Cubic WRu2 from first principles

This crystal was built from NbRu2 (Fd-3m; itself made from TaCo2 by substitution) by replacing Nb by W.

PBE: plane-wave DFT (GPAW), gave the structure
PET-MAD-S 1.6: machine-learned potential, relaxed for itself

Computing times, on virtual CPUs of a shared server
Method | k-points | One run
PBE (GPAW) | 9×9×9 | 3 min on 2 CPUs
rSCAN (VASP) | 9×9×9 | not given
PET-MAD-S 1.6 | n/a | under 1 s on 1 CPU
One run is the wall time to compute the 6-atom cell from scratch, at fixed geometry with those k-points, plus any analysis of its bands, orbitals and charges, which differs between methods.

A machine-learned potential finds that this structure, once disturbed, distorts and gains at least 337 meV per atom. The density of states is a broadened average over interpolated bands, and can be 20% or more from the value at the Fermi level itself.

Formation energy (eV/atom): PBE gives 0.345, PET-MAD-S 1.6 gives 0.410
Volume per atom (Å³): PBE gives 14.93, PET-MAD-S 1.6 gives 14.69
Bulk modulus (GPa): PET-MAD-S 1.6 gives 312
Density of states at E_F (states/eV per atom): PBE gives 1.32

It has no band gap in PBE, and the states at the Fermi level are mainly Ru d and W d.

At 0 K, PET-MAD-S 1.6 finds it unstable, with imaginary vibration at the zone centre (down to 130i cm⁻¹). In PBE it is unstable against its elements.

The crystal is cubic (Fd-3m). Its primitive cell in fractional coordinates:
a, b, c = 5.022, 5.022, 5.022 Å; α, β, γ = 60°, 60°, 60°
W 0.75 0.75 0.75
W 0.5 0.5 0.5
Ru 0.125 0.625 0.125
Ru 0.125 0.125 0.625
Ru 0.625 0.125 0.125
Ru 0.125 0.125 0.125